Relaxed structures: MnFe2Si

In MnFe2Si, every Fe atom was replaced by Ni or Ru. Each began in the structure of MnFe2Si, and the atoms and the lattice relaxed within its symmetry.

MnRu2Si (Fm-3m), held on the lattice of MnFe2Si, spin-polarized, relaxed in PBEsol (VASP):
{"group": "Fm-3m", "cell": {"a": 5.521}, "sites": [["Mn", "4a", 0, 0, 0], ["Ru", "8c", 0.25, 0.25, 0.25], ["Si", "4b", 0, 0, 0.5]]}
